Relaxed structures: GeP

In a sheet of GeP, one P atom in 24 was replaced by Si or Se. All runs used one cell of 48 atoms, in which the atoms and the in-plane lattice relaxed.

A sheet of GeP, relaxed in r2SCAN:
48
Lattice="0 12.5784 0 -10.8932 -6.2892 0 0 0 17.64" pbc="T T F"
P -7.262 -4.193 6.552
P -9.078 -1.048 6.552
P -5.447 -1.048 6.552
P -1.816 -1.048 6.552
P -7.262 2.096 6.552
P -3.631 2.096 6.552
P 0 2.096 6.552
P -9.078 5.241 6.552
P -5.447 5.241 6.552
P -1.816 5.241 6.552
P -3.631 8.386 6.552
P 0 8.386 6.552
Ge -9.078 -3.145 7.595
Ge -5.447 -3.145 7.595
Ge -7.262 0 7.595
Ge -3.631 0 7.595
Ge 0 0 7.595
Ge -9.078 3.145 7.595
Ge -5.447 3.145 7.595
Ge -1.816 3.145 7.595
Ge -7.262 6.289 7.595
Ge -3.631 6.289 7.595
Ge 0 6.289 7.595
Ge -1.816 9.434 7.595
Ge -9.078 -3.145 10.045
Ge -5.447 -3.145 10.045
Ge -7.262 0 10.045
Ge -3.631 0 10.045
Ge 0 0 10.045
Ge -9.078 3.145 10.045
Ge -5.447 3.145 10.045
Ge -1.816 3.145 10.045
Ge -7.262 6.289 10.045
Ge -3.631 6.289 10.045
Ge 0 6.289 10.045
Ge -1.816 9.434 10.045
P -9.078 -5.241 11.088
P -7.262 -2.096 11.088
P -3.631 -2.096 11.088
P -9.078 1.048 11.088
P -5.447 1.048 11.088
P -1.816 1.048 11.088
P -7.262 4.193 11.088
P -3.631 4.193 11.088
P 0 4.193 11.088
P -5.447 7.337 11.088
P -1.816 7.337 11.088
P 0 10.482 11.088

A sheet of GeP, relaxed in PBEsol:
48
Lattice="0 12.518 0 -10.8409 -6.259 0 0 0 17.64" pbc="T T F"
P -7.227 -4.173 6.534
P -9.034 -1.043 6.534
P -5.42 -1.043 6.534
P -1.807 -1.043 6.534
P -7.227 2.086 6.534
P -3.614 2.086 6.534
P 0 2.086 6.534
P -9.034 5.216 6.534
P -5.42 5.216 6.534
P -1.807 5.216 6.534
P -3.614 8.345 6.534
P 0 8.345 6.534
Ge -9.034 -3.129 7.597
Ge -5.42 -3.129 7.597
Ge -7.227 0 7.597
Ge -3.614 0 7.597
Ge 0 0 7.597
Ge -9.034 3.13 7.597
Ge -5.42 3.129 7.597
Ge -1.807 3.129 7.597
Ge -7.227 6.259 7.597
Ge -3.614 6.259 7.597
Ge 0 6.259 7.597
Ge -1.807 9.388 7.597
Ge -9.034 -3.129 10.043
Ge -5.42 -3.129 10.043
Ge -7.227 0 10.043
Ge -3.614 0 10.043
Ge 0 0 10.043
Ge -9.034 3.13 10.043
Ge -5.42 3.129 10.043
Ge -1.807 3.129 10.043
Ge -7.227 6.259 10.043
Ge -3.614 6.259 10.043
Ge 0 6.259 10.043
Ge -1.807 9.388 10.043
P -9.034 -5.216 11.106
P -7.227 -2.086 11.106
P -3.614 -2.086 11.106
P -9.034 1.043 11.106
P -5.42 1.043 11.106
P -1.807 1.043 11.106
P -7.227 4.173 11.106
P -3.614 4.173 11.106
P 0 4.173 11.106
P -5.42 7.302 11.106
P -1.807 7.302 11.106
P 0 10.432 11.106

A sheet of GeP, relaxed in HSE06:
48
Lattice="0 12.5706 0 -10.8865 -6.2853 0 0 0 17.64" pbc="T T F"
P -7.258 -4.19 6.554
P -9.072 -1.048 6.554
P -5.443 -1.048 6.554
P -1.814 -1.048 6.554
P -7.258 2.095 6.554
P -3.629 2.095 6.554
P 0 2.095 6.554
P -9.072 5.238 6.554
P -5.443 5.238 6.554
P -1.814 5.238 6.554
P -3.629 8.38 6.554
P 0 8.38 6.554
Ge -9.072 -3.143 7.595
Ge -5.443 -3.143 7.595
Ge -7.258 0 7.595
Ge -3.629 0 7.595
Ge 0 0 7.595
Ge -9.072 3.143 7.595
Ge -5.443 3.143 7.595
Ge -1.814 3.143 7.595
Ge -7.258 6.285 7.595
Ge -3.629 6.285 7.595
Ge 0 6.285 7.595
Ge -1.814 9.428 7.595
Ge -9.072 -3.143 10.045
Ge -5.443 -3.143 10.045
Ge -7.258 0 10.045
Ge -3.629 0 10.045
Ge 0 0 10.045
Ge -9.072 3.143 10.045
Ge -5.443 3.143 10.045
Ge -1.814 3.143 10.045
Ge -7.258 6.285 10.045
Ge -3.629 6.285 10.045
Ge 0 6.285 10.045
Ge -1.814 9.428 10.045
P -9.072 -5.238 11.086
P -7.258 -2.095 11.086
P -3.629 -2.095 11.086
P -9.072 1.048 11.086
P -5.443 1.048 11.086
P -1.814 1.048 11.086
P -7.258 4.19 11.086
P -3.629 4.19 11.086
P 0 4.19 11.086
P -5.443 7.333 11.086
P -1.814 7.333 11.086
P 0 10.476 11.086

Si substituting for P in a sheet of GeP, 1 in 24, relaxed in r2SCAN:
48
Lattice="0 12.6288 0 -10.9369 -6.3144 0 0 0 17.64" pbc="T T F"
P -5.474 -1.058 6.542
P -1.832 -1.058 6.541
P -9.114 -1.042 6.541
P -10.935 2.112 6.542
P -7.294 2.112 6.542
P -3.638 2.103 6.542
P -5.46 5.257 6.541
P -1.818 5.256 6.542
P -3.653 8.418 6.542
P -10.932 -4.213 6.617
P -7.297 -4.213 6.617
P -9.114 5.268 6.617
Ge -5.459 -3.152 7.605
Ge -9.114 -3.133 7.623
Ge -7.291 0.008 7.577
Ge -3.652 -0.004 7.577
Ge -0.021 -0.012 7.623
Ge -9.114 3.146 7.605
Ge -5.462 3.153 7.577
Ge -1.832 3.163 7.605
Ge -7.27 6.302 7.623
Ge -3.639 6.311 7.577
Ge 0 6.322 7.577
Ge -1.829 9.468 7.577
Ge -7.287 0.021 10.025
Ge -3.666 -0.007 10.025
Ge -5.452 3.143 10.025
Ge -3.625 6.308 10.025
Ge -0.004 6.336 10.025
Ge -1.839 9.457 10.025
Ge -5.467 -3.157 10.055
Ge -9.114 -3.106 10.099
Ge -0.044 -0.026 10.099
Ge -9.114 3.156 10.055
Ge -1.824 3.158 10.055
Ge -7.247 6.289 10.099
Si -9.114 -5.262 11.038
P -7.271 -2.057 11.08
P -3.641 -2.102 11.075
P -9.114 1.047 11.075
P -1.874 1.046 11.08
P -5.468 1.052 11.064
P -7.26 4.168 11.08
P -3.65 4.212 11.075
P -0.02 4.257 11.08
P -5.417 7.36 11.08
P -1.823 7.367 11.064
P -0.031 10.483 11.08

Si substituting for P in a sheet of GeP, 1 in 24, relaxed in PBEsol:
48
Lattice="0 12.5701 0 -10.886 -6.285 0 0 0 17.64" pbc="T T F"
P -5.448 -1.054 6.524
P -1.825 -1.054 6.518
P -9.072 -1.035 6.518
P -10.883 2.103 6.524
P -7.261 2.103 6.524
P -3.62 2.094 6.524
P -5.432 5.231 6.518
P -1.809 5.231 6.524
P -3.637 8.379 6.524
P -10.881 -4.193 6.606
P -7.262 -4.193 6.606
P -9.072 5.243 6.606
Ge -9.072 -3.114 7.626
Ge -5.431 -3.136 7.61
Ge -7.258 0.008 7.577
Ge -3.635 -0.004 7.577
Ge -0.025 -0.014 7.626
Ge -9.072 3.129 7.61
Ge -5.436 3.139 7.577
Ge -1.826 3.149 7.61
Ge -7.232 6.271 7.626
Ge -3.622 6.281 7.577
Ge 0 6.293 7.577
Ge -1.821 9.424 7.577
Ge -7.253 0.024 10.021
Ge -3.651 -0.008 10.021
Ge -5.424 3.127 10.021
Ge -3.606 6.277 10.021
Ge -0.004 6.309 10.021
Ge -1.833 9.412 10.021
Ge -9.072 -3.084 10.096
Ge -5.441 -3.142 10.057
Ge -0.051 -0.029 10.096
Ge -9.072 3.141 10.057
Ge -1.816 3.143 10.057
Ge -7.207 6.256 10.096
Si -9.072 -5.238 11.042
P -3.622 -2.091 11.095
P -7.235 -2.043 11.1
P -9.072 1.04 11.095
P -5.443 1.048 11.081
P -1.87 1.041 11.1
P -7.223 4.145 11.1
P -3.636 4.194 11.095
P -0.022 4.242 11.1
P -5.387 7.326 11.1
P -1.814 7.333 11.081
P -0.034 10.43 11.1

Si substituting for P in a sheet of GeP, 1 in 24, relaxed in HSE06:
48
Lattice="0 12.6225 0 -10.9314 -6.3112 0 0 0 17.64" pbc="T T F"
P -5.471 -1.058 6.547
P -1.831 -1.057 6.54
P -9.109 -1.041 6.54
P -10.929 2.111 6.547
P -7.29 2.111 6.547
P -3.636 2.102 6.547
P -5.456 5.254 6.54
P -1.817 5.253 6.547
P -3.651 8.413 6.547
P -10.926 -4.21 6.613
P -7.293 -4.21 6.613
P -9.109 5.265 6.613
Ge -5.458 -3.151 7.606
Ge -9.109 -3.132 7.619
Ge -7.288 0.007 7.578
Ge -3.65 -0.004 7.578
Ge -0.021 -0.012 7.619
Ge -9.109 3.146 7.606
Ge -5.459 3.153 7.578
Ge -1.83 3.16 7.606
Ge -7.267 6.299 7.619
Ge -3.638 6.307 7.578
Ge 0.001 6.318 7.578
Ge -1.828 9.464 7.578
Ge -7.283 0.022 10.027
Ge -3.665 -0.007 10.027
Ge -5.449 3.141 10.027
Ge -3.623 6.304 10.027
Ge -0.004 6.333 10.027
Ge -1.839 9.452 10.027
Ge -5.465 -3.155 10.056
Ge -9.109 -3.091 10.095
Ge -0.056 -0.032 10.095
Ge -9.109 3.155 10.056
Ge -1.822 3.156 10.056
Ge -7.231 6.279 10.095
Si -9.109 -5.259 11.006
P -7.266 -2.055 11.084
P -3.64 -2.101 11.075
P -9.109 1.047 11.075
P -1.875 1.046 11.084
P -5.466 1.052 11.064
P -7.256 4.164 11.084
P -3.648 4.21 11.075
P -0.022 4.256 11.084
P -5.413 7.357 11.084
P -1.822 7.363 11.064
P -0.031 10.476 11.084

Se substituting for P in a sheet of GeP, 1 in 24, relaxed in r2SCAN:
48
Lattice="0 12.5845 0 -10.8985 -6.2923 0 0 0 17.64" pbc="T T F"
P -7.252 -4.187 6.509
P -1.828 -1.056 6.546
P -9.082 -1.035 6.546
P -5.448 -1.045 6.543
P -7.263 2.095 6.543
P -3.636 2.097 6.543
P -0.014 2.105 6.509
P -9.082 5.228 6.509
P -5.437 5.237 6.546
P -1.817 5.247 6.543
P -3.629 8.389 6.543
P -0.002 8.387 6.543
Ge -10.89 -6.287 7.534
Ge -9.082 -3.156 7.534
Ge -7.274 6.297 7.534
Ge -5.444 -3.143 7.584
Ge -7.261 0.001 7.599
Ge -3.636 0.004 7.599
Ge -9.082 3.141 7.584
Ge -5.451 3.141 7.599
Ge -1.821 3.149 7.584
Ge -3.629 6.296 7.599
Ge -0.005 6.293 7.599
Ge -1.815 9.433 7.599
Ge -5.45 -3.146 10.046
Ge -9.082 -3.022 10.01
Ge -0.107 -0.062 10.01
Ge -9.082 3.147 10.046
Ge -1.816 3.146 10.046
Ge -7.158 6.23 10.01
Ge -7.262 0.017 10.065
Ge -3.65 -0.006 10.065
Ge -5.436 3.135 10.065
Ge -3.616 6.286 10.065
Ge -0.003 6.31 10.065
Ge -1.83 9.427 10.065
Se -9.082 -5.244 11.126
P -7.253 -2.087 11.118
P -3.643 -2.103 11.114
P -5.449 1.049 11.131
P -9.082 1.061 11.114
P -1.832 1.054 11.118
P -7.263 4.179 11.118
P -3.623 4.189 11.114
P -0.012 4.205 11.118
P -5.434 7.346 11.118
P -1.816 7.341 11.131
P -0.003 10.471 11.118

Se substituting for P in a sheet of GeP, 1 in 24, relaxed in PBEsol:
48
Lattice="0 12.5161 0 -10.8393 -6.2581 0 0 0 17.64" pbc="T T F"
P -7.211 -4.163 6.488
P -1.821 -1.051 6.528
P -9.033 -1.026 6.528
P -5.419 -1.038 6.524
P -7.222 2.083 6.524
P -3.618 2.084 6.524
P -0.016 2.095 6.488
P -9.033 5.197 6.488
P -5.405 5.207 6.528
P -1.808 5.22 6.524
P -3.608 8.343 6.524
P -0.004 8.341 6.524
Ge -10.831 -6.253 7.533
Ge -9.033 -3.139 7.533
Ge -7.235 6.263 7.533
Ge -5.413 -3.125 7.585
Ge -7.22 0.001 7.603
Ge -3.617 0.005 7.603
Ge -9.033 3.122 7.585
Ge -5.421 3.123 7.603
Ge -1.813 3.133 7.585
Ge -3.609 6.263 7.603
Ge -0.006 6.259 7.603
Ge -1.805 9.381 7.603
Ge -5.419 -3.129 10.043
Ge -9.033 -3 10.004
Ge -0.112 -0.065 10.004
Ge -9.033 3.128 10.043
Ge -1.807 3.129 10.043
Ge -7.114 6.194 10.004
Ge -7.223 0.018 10.065
Ge -3.63 -0.006 10.065
Ge -5.406 3.117 10.065
Ge -3.596 6.252 10.065
Ge -0.003 6.276 10.065
Ge -1.82 9.375 10.065
Se -9.033 -5.215 11.124
P -7.213 -2.077 11.137
P -3.624 -2.092 11.136
P -9.033 1.055 11.136
P -1.821 1.05 11.137
P -7.225 4.156 11.137
P -3.602 4.166 11.136
P -0.013 4.181 11.137
P -5.406 7.308 11.137
P -0.001 10.414 11.137
P -5.42 1.043 11.154
P -1.807 7.301 11.154

Se substituting for P in a sheet of GeP, 1 in 24, relaxed in HSE06:
48
Lattice="0 12.5762 0 -10.8913 -6.2881 0 0 0 17.64" pbc="T T F"
P -7.247 -4.184 6.512
P -1.829 -1.056 6.544
P -9.076 -1.032 6.544
P -5.445 -1.045 6.545
P -7.258 2.094 6.545
P -3.634 2.095 6.545
P -0.014 2.104 6.512
P -9.076 5.224 6.512
P -5.432 5.232 6.544
P -1.816 5.244 6.545
P -3.627 8.383 6.545
P -0.003 8.382 6.545
Ge -10.885 -6.284 7.533
Ge -9.076 -3.151 7.533
Ge -7.267 6.292 7.533
Ge -5.441 -3.141 7.585
Ge -7.256 0.001 7.599
Ge -3.634 0.003 7.599
Ge -9.076 3.138 7.585
Ge -5.447 3.14 7.599
Ge -1.82 3.147 7.585
Ge -3.627 6.292 7.599
Ge -0.005 6.289 7.599
Ge -1.814 9.428 7.599
Ge -5.445 -3.144 10.047
Ge -9.076 -3.02 10.01
Ge -0.108 -0.062 10.01
Ge -9.076 3.144 10.047
Ge -1.816 3.144 10.047
Ge -7.153 6.226 10.01
Ge -7.258 0.017 10.065
Ge -3.646 -0.006 10.065
Ge -5.433 3.133 10.065
Ge -3.614 6.282 10.065
Ge -0.003 6.305 10.065
Ge -1.828 9.421 10.065
Se -9.076 -5.24 11.113
P -7.248 -2.086 11.117
P -3.64 -2.102 11.113
P -5.446 1.048 11.129
P -9.076 1.059 11.113
P -1.83 1.054 11.117
P -7.259 4.176 11.117
P -3.621 4.187 11.113
P -0.013 4.202 11.117
P -5.431 7.342 11.117
P -1.815 7.336 11.129
P -0.002 10.464 11.117
